Relaxed structures: Cu2ZnGeTe4

A uniaxial stress strained Cu2ZnGeTe4 along [010]. Positive strain is tensile. The atoms and the rest of the lattice relaxed, so that the only stress is the imposed one.

Cu2ZnGeTe4 (Ama2), relaxed in SG4 (VASP):
{"group": "Ama2", "cell": {"a": 8.46, "b": 8.449, "c": 11.862}, "sites": [["Cu", "4a", 0, 0, 0.997], ["Cu", "4b", 0.25, 0.2437, 0.7495], ["Ge", "4b", 0.25, 0.2632, 0.2502], ["Te", "4b", 0.25, 0.0106, 0.8834], ["Te", "4b", 0.25, 0.4958, 0.8704], ["Te", "8c", 0.0067, 0.2581, 0.6231], ["Zn", "4a", 0, 0, 0.5033]]}

Cu2ZnGeTe4 (Ama2), -0.75% uniaxial strain along [010], relaxed in r2SCAN (VASP):
{"group": "Ama2", "cell": {"a": 8.529, "b": 8.467, "c": 12.015}, "sites": [["Cu", "4a", 0, 0, 0.996], ["Cu", "4b", 0.25, 0.2443, 0.7492], ["Ge", "4b", 0.25, 0.2624, 0.2501], ["Te", "4b", 0.25, 0.0087, 0.8819], ["Te", "4b", 0.25, 0.4973, 0.8713], ["Te", "8c", 0.005, 0.2578, 0.6238], ["Zn", "4a", 0, 0, 0.5038]]}

Cu2ZnGeTe4 (Ama2), -0.75% uniaxial strain along [010], relaxed in PBEsol (VASP):
{"group": "Ama2", "cell": {"a": 8.475, "b": 8.399, "c": 11.94}, "sites": [["Cu", "4a", 0, 0, 0.9965], ["Cu", "4b", 0.25, 0.2439, 0.7493], ["Ge", "4b", 0.25, 0.2632, 0.2499], ["Te", "4b", 0.25, 0.0109, 0.8836], ["Te", "4b", 0.25, 0.4955, 0.871], ["Te", "8c", 0.0072, 0.2581, 0.6234], ["Zn", "4a", 0, 0, 0.5029]]}

Cu2ZnGeTe4 (Ama2), -0.75% uniaxial strain along [010], relaxed in SG4 (VASP):
{"group": "Ama2", "cell": {"a": 8.463, "b": 8.384, "c": 11.914}, "sites": [["Cu", "4a", 0, 0, 0.9966], ["Cu", "4b", 0.25, 0.2437, 0.7493], ["Ge", "4b", 0.25, 0.2637, 0.2498], ["Te", "4b", 0.25, 0.0109, 0.8838], ["Te", "4b", 0.25, 0.496, 0.8706], ["Te", "8c", 0.0069, 0.2581, 0.6236], ["Zn", "4a", 0, 0, 0.5027]]}

Cu2ZnGeTe4 (Ama2), +0.75% uniaxial strain along [010], relaxed in r2SCAN (VASP):
{"group": "Ama2", "cell": {"a": 8.527, "b": 8.595, "c": 11.916}, "sites": [["Cu", "4a", 0, 0, 0.9977], ["Cu", "4b", 0.25, 0.2431, 0.7497], ["Ge", "4b", 0.25, 0.2626, 0.2506], ["Te", "4b", 0.25, 0.008, 0.8821], ["Te", "4b", 0.25, 0.4975, 0.8701], ["Te", "8c", 0.0048, 0.257, 0.6231], ["Zn", "4a", 0, 0, 0.5037]]}

Cu2ZnGeTe4 (Ama2), +0.75% uniaxial strain along [010], relaxed in PBEsol (VASP):
{"group": "Ama2", "cell": {"a": 8.466, "b": 8.526, "c": 11.843}, "sites": [["Cu", "4a", 0, 0, 0.9977], ["Cu", "4b", 0.25, 0.2436, 0.7497], ["Ge", "4b", 0.25, 0.2627, 0.2506], ["Te", "4b", 0.25, 0.0106, 0.883], ["Te", "4b", 0.25, 0.4954, 0.8702], ["Te", "8c", 0.0069, 0.2578, 0.6226], ["Zn", "4a", 0, 0, 0.5036]]}

Cu2ZnGeTe4 (Ama2), +0.75% uniaxial strain along [010], relaxed in SG4 (VASP):
{"group": "Ama2", "cell": {"a": 8.453, "b": 8.511, "c": 11.815}, "sites": [["Cu", "4a", 0, 0, 0.9977], ["Cu", "4b", 0.25, 0.2435, 0.7497], ["Ge", "4b", 0.25, 0.263, 0.2506], ["Te", "4b", 0.25, 0.0105, 0.8831], ["Te", "4b", 0.25, 0.4958, 0.8699], ["Te", "8c", 0.0065, 0.2579, 0.6227], ["Zn", "4a", 0, 0, 0.5036]]}

Cu2ZnGeTe4 (Ama2), +1.5% uniaxial strain along [010], relaxed in r2SCAN (VASP):
{"group": "Ama2", "cell": {"a": 8.527, "b": 8.659, "c": 11.867}, "sites": [["Cu", "4a", 0, 0, 0.9981], ["Cu", "4b", 0.25, 0.243, 0.7499], ["Ge", "4b", 0.25, 0.2623, 0.2509], ["Te", "4b", 0.25, 0.0078, 0.8818], ["Te", "4b", 0.25, 0.4976, 0.8698], ["Te", "8c", 0.0046, 0.2569, 0.6227], ["Zn", "4a", 0, 0, 0.5041]]}

Cu2ZnGeTe4 (Ama2), +1.5% uniaxial strain along [010], relaxed in PBEsol (VASP):
{"group": "Ama2", "cell": {"a": 8.458, "b": 8.59, "c": 11.797}, "sites": [["Cu", "4a", 0, 0, 0.9983], ["Cu", "4b", 0.25, 0.2435, 0.7498], ["Ge", "4b", 0.25, 0.2625, 0.2511], ["Te", "4b", 0.25, 0.0106, 0.8827], ["Te", "4b", 0.25, 0.4954, 0.8698], ["Te", "8c", 0.0066, 0.2577, 0.6221], ["Zn", "4a", 0, 0, 0.504]]}

Cu2ZnGeTe4 (Ama2), +1.5% uniaxial strain along [010], relaxed in SG4 (VASP):
{"group": "Ama2", "cell": {"a": 8.444, "b": 8.574, "c": 11.77}, "sites": [["Cu", "4a", 0, 0, 0.9982], ["Cu", "4b", 0.25, 0.2435, 0.7498], ["Ge", "4b", 0.25, 0.2627, 0.2512], ["Te", "4b", 0.25, 0.0104, 0.8826], ["Te", "4b", 0.25, 0.4957, 0.8696], ["Te", "8c", 0.0063, 0.2578, 0.6222], ["Zn", "4a", 0, 0, 0.5041]]}

Cu2ZnGeTe4 (Ama2), +1.5% uniaxial strain along [010], other dimensions held, relaxed in r2SCAN (VASP):
{"group": "Ama2", "cell": {"a": 8.528, "b": 8.659, "c": 11.966}, "sites": [["Cu", "4a", 0, 0, 0.998], ["Cu", "4b", 0.25, 0.243, 0.7499], ["Ge", "4b", 0.25, 0.2623, 0.2509], ["Te", "4b", 0.25, 0.0078, 0.8816], ["Te", "4b", 0.25, 0.4975, 0.8699], ["Te", "8c", 0.0046, 0.257, 0.6228], ["Zn", "4a", 0, 0, 0.5041]]}

Cu2ZnGeTe4 (Ama2), +1.5% uniaxial strain along [010], other dimensions held, relaxed in PBEsol (VASP):
{"group": "Ama2", "cell": {"a": 8.473, "b": 8.59, "c": 11.889}, "sites": [["Cu", "4a", 0, 0, 0.998], ["Cu", "4b", 0.25, 0.2436, 0.7498], ["Ge", "4b", 0.25, 0.2625, 0.251], ["Te", "4b", 0.25, 0.0106, 0.8826], ["Te", "4b", 0.25, 0.4954, 0.87], ["Te", "8c", 0.0066, 0.2578, 0.6223], ["Zn", "4a", 0, 0, 0.504]]}

Cu2ZnGeTe4 (Ama2), +1.5% uniaxial strain along [010], other dimensions held, relaxed in SG4 (VASP):
{"group": "Ama2", "cell": {"a": 8.461, "b": 8.574, "c": 11.861}, "sites": [["Cu", "4a", 0, 0, 0.998], ["Cu", "4b", 0.25, 0.2435, 0.7498], ["Ge", "4b", 0.25, 0.2626, 0.251], ["Te", "4b", 0.25, 0.0103, 0.8825], ["Te", "4b", 0.25, 0.4957, 0.8698], ["Te", "8c", 0.0063, 0.258, 0.6224], ["Zn", "4a", 0, 0, 0.5041]]}
